Relaxed structures: BaPt4In6

Films of BaPt4In6 with (001) faces were cut to different thicknesses. Each has the bulk's composition, and bare surfaces. Indices refer to the conventional cell of the ordered crystal (I-42m). The in-plane lattice was held at the bulk's, and all atoms relaxed.

BaPt4In6 (I-42m), relaxed in r2SCAN+SOC:
{"group": "I-42m", "cell": {"a": 7.108, "c": 9.979}, "sites": [["Ba", "2a", 0, 0, 0], ["In", "4c", 0, 0.5, 0], ["In", "8i", 0.1771, 0.1771, 0.7027], ["Pt", "8i", 0.1719, 0.1719, 0.4205]]}

The (001) surface of BaPt4In6 (I-42m), 5.0 Å film, relaxed in r2SCAN:
11
Lattice="7.1134 0 0 0 7.1134 0 0 0 17.0602" pbc="T T F"
In 6.023 1.09 6.414
In 1.09 6.023 6.414
Pt 1.296 1.296 7.967
Pt 5.818 5.818 7.967
In 3.557 0 8.53
In 0 3.557 8.53
Ba 3.557 3.557 8.53
Pt 5.818 1.296 9.093
Pt 1.296 5.818 9.093
In 1.09 1.09 10.646
In 6.023 6.023 10.646

The (001) surface of BaPt4In6 (I-42m), 5.0 Å film, relaxed in PBEsol:
11
Lattice="7.0538 0 0 0 7.0538 0 0 0 17.0602" pbc="T T F"
In 5.966 1.088 6.43
In 1.088 5.966 6.43
Pt 1.284 1.284 7.942
Pt 5.769 5.769 7.942
In 3.527 0 8.53
In 0 3.527 8.53
Ba 3.527 3.527 8.53
Pt 5.769 1.284 9.118
Pt 1.284 5.769 9.118
In 1.088 1.088 10.631
In 5.966 5.966 10.631

The (001) surface of BaPt4In6 (I-42m), 5.0 Å film, relaxed in r2SCAN+SOC:
11
Lattice="7.1084 0 0 0 7.1084 0 0 0 17.0602" pbc="T T F"
In 6.021 1.088 6.405
In 1.088 6.021 6.405
Pt 1.291 1.291 7.978
Pt 5.817 5.817 7.978
In 3.554 0 8.53
In 0 3.554 8.53
Ba 3.554 3.554 8.53
Pt 5.817 1.291 9.082
Pt 1.291 5.817 9.082
In 1.088 1.088 10.655
In 6.021 6.021 10.655

The (001) surface of BaPt4In6 (I-42m), 10.0 Å film, relaxed in r2SCAN+SOC:
22
Lattice="7.1084 0 0 0 7.1084 0 0 0 22.0374" pbc="T T F"
In 6.042 1.067 6.427
In 1.067 6.042 6.427
Ba 3.554 3.554 7.623
Pt 1.258 1.258 7.992
Pt 5.85 5.85 7.992
In 3.554 0 8.521
In 0 3.554 8.521
Pt 5.822 1.286 9.295
Pt 1.286 5.822 9.295
In 1.123 1.123 10.708
In 5.986 5.986 10.708
In 4.677 2.432 11.33
In 2.432 4.677 11.33
Pt 2.268 2.268 12.743
Pt 4.841 4.841 12.743
In 3.554 0 13.517
In 0 3.554 13.517
Pt 4.812 2.296 14.045
Pt 2.296 4.812 14.045
Ba 0 0 14.414
In 2.488 2.488 15.611
In 4.621 4.621 15.611

The (001) surface of BaPt4In6 (I-42m), 14.9 Å film, relaxed in r2SCAN:
33
Lattice="7.1134 0 0 0 7.1134 0 0 0 27.0146" pbc="T T F"
In 6.057 1.057 6.458
In 1.057 6.057 6.458
Ba 3.557 3.557 7.454
Pt 1.315 1.315 7.903
Pt 5.798 5.798 7.903
In 3.557 0 8.517
In 0 3.557 8.517
Pt 5.885 1.229 9.361
Pt 1.229 5.885 9.361
In 1.276 1.276 10.584
In 5.838 5.838 10.584
In 4.711 2.402 11.379
In 2.402 4.711 11.379
Pt 2.315 2.315 12.773
Pt 4.798 4.798 12.773
Ba 0 0 13.507
In 3.557 0 13.507
In 0 3.557 13.507
Pt 4.798 2.315 14.242
Pt 2.315 4.798 14.242
In 2.402 2.402 15.635
In 4.711 4.711 15.635
In 5.838 1.276 16.43
In 1.276 5.838 16.43
Pt 1.229 1.229 17.654
Pt 5.885 5.885 17.654
In 3.557 0 18.497
In 0 3.557 18.497
Pt 5.798 1.315 19.112
Pt 1.315 5.798 19.112
Ba 3.557 3.557 19.561
In 1.057 1.057 20.556
In 6.057 6.057 20.556

The (001) surface of BaPt4In6 (I-42m), 14.9 Å film, relaxed in PBEsol:
33
Lattice="7.0538 0 0 0 7.0538 0 0 0 27.0146" pbc="T T F"
In 5.994 1.06 6.479
In 1.06 5.994 6.479
Ba 3.527 3.527 7.638
Pt 1.306 1.306 7.918
Pt 5.748 5.748 7.918
In 3.527 0 8.547
In 0 3.527 8.547
Pt 5.859 1.194 9.362
Pt 1.194 5.859 9.362
In 1.276 1.276 10.609
In 5.778 5.778 10.609
In 4.689 2.365 11.379
In 2.365 4.689 11.379
Pt 2.308 2.308 12.783
Pt 4.745 4.745 12.783
Ba 0 0 13.507
In 3.527 0 13.507
In 0 3.527 13.507
Pt 4.745 2.308 14.232
Pt 2.308 4.745 14.232
In 2.365 2.365 15.636
In 4.689 4.689 15.636
In 5.778 1.276 16.406
In 1.276 5.778 16.406
Pt 1.194 1.194 17.652
Pt 5.859 5.859 17.652
In 3.527 0 18.468
In 0 3.527 18.468
Pt 5.748 1.306 19.097
Pt 1.306 5.748 19.097
Ba 3.527 3.527 19.377
In 1.06 1.06 20.535
In 5.994 5.994 20.535

The (001) surface of BaPt4In6 (I-42m), 14.9 Å film, relaxed in r2SCAN+SOC:
33
Lattice="7.1084 0 0 0 7.1084 0 0 0 27.0146" pbc="T T F"
In 6.054 1.055 6.46
In 1.055 6.054 6.46
Ba 3.554 3.554 7.457
Pt 1.309 1.309 7.915
Pt 5.799 5.799 7.915
In 3.554 0 8.515
In 0 3.554 8.515
Pt 5.888 1.221 9.362
Pt 1.221 5.888 9.362
In 1.278 1.278 10.593
In 5.83 5.83 10.593
In 4.712 2.397 11.374
In 2.397 4.712 11.374
Pt 2.32 2.32 12.775
Pt 4.788 4.788 12.775
Ba 0 0 13.507
In 3.554 0 13.507
In 0 3.554 13.507
Pt 4.788 2.32 14.24
Pt 2.32 4.788 14.24
In 2.397 2.397 15.64
In 4.712 4.712 15.64
In 5.83 1.278 16.422
In 1.278 5.83 16.422
Pt 1.221 1.221 17.653
Pt 5.888 5.888 17.653
In 3.554 0 18.5
In 0 3.554 18.5
Pt 5.799 1.309 19.1
Pt 1.309 5.799 19.1
Ba 3.554 3.554 19.558
In 1.055 1.055 20.554
In 6.054 6.054 20.554
